Relaxed structures: NdTeCl

The outermost plane of Te on both faces of a (001) film of NdTeCl was replaced by O, S or Se. The film has 6 atoms in its cell. They relaxed, at the in-plane lattice that an earlier step gave it.

A (001) film of NdTeCl, about 8 Å thick, spin-polarized, relaxed in PBEsol (VASP):
6
Lattice="4.4082 0 0 0 4.4082 0 0 0 18.8606" pbc="T T F"
Te 2.204 0 6.451
Nd 0 2.204 7.539
Cl 0 0 9.43
Cl 2.204 2.204 9.43
Nd 2.204 0 11.322
Te 0 2.204 12.409

A (001) film of NdTeCl, about 8 Å thick, with S for the outermost Te, spin-polarized, relaxed in PBEsol (VASP):
6
Lattice="4.4082 0 0 0 4.4082 0 0 0 18.9578" pbc="T T F"
S 2.204 0 6.869
Nd 0 2.204 7.594
Cl 0 0 9.479
Cl 2.204 2.204 9.479
Nd 2.204 0 11.363
S 0 2.204 12.088

A (001) film of NdTeCl, about 8 Å thick, with S for the outermost Te, spin-polarized, relaxed in r2SCAN (VASP):
6
Lattice="4.4082 0 0 0 4.4082 0 0 0 18.9578" pbc="T T F"
S 2.204 0 6.773
Nd 0 2.204 7.534
Cl 0 0 9.479
Cl 2.204 2.204 9.479
Nd 2.204 0 11.423
S 0 2.204 12.185

A (001) film of NdTeCl, about 8 Å thick, with Se for the outermost Te, spin-polarized, relaxed in PBEsol (VASP):
6
Lattice="4.4082 0 0 0 4.4082 0 0 0 18.9578" pbc="T T F"
Se 2.204 0 6.748
Nd 0 2.204 7.584
Cl 0 0 9.479
Cl 2.204 2.204 9.479
Nd 2.204 0 11.373
Se 0 2.204 12.21
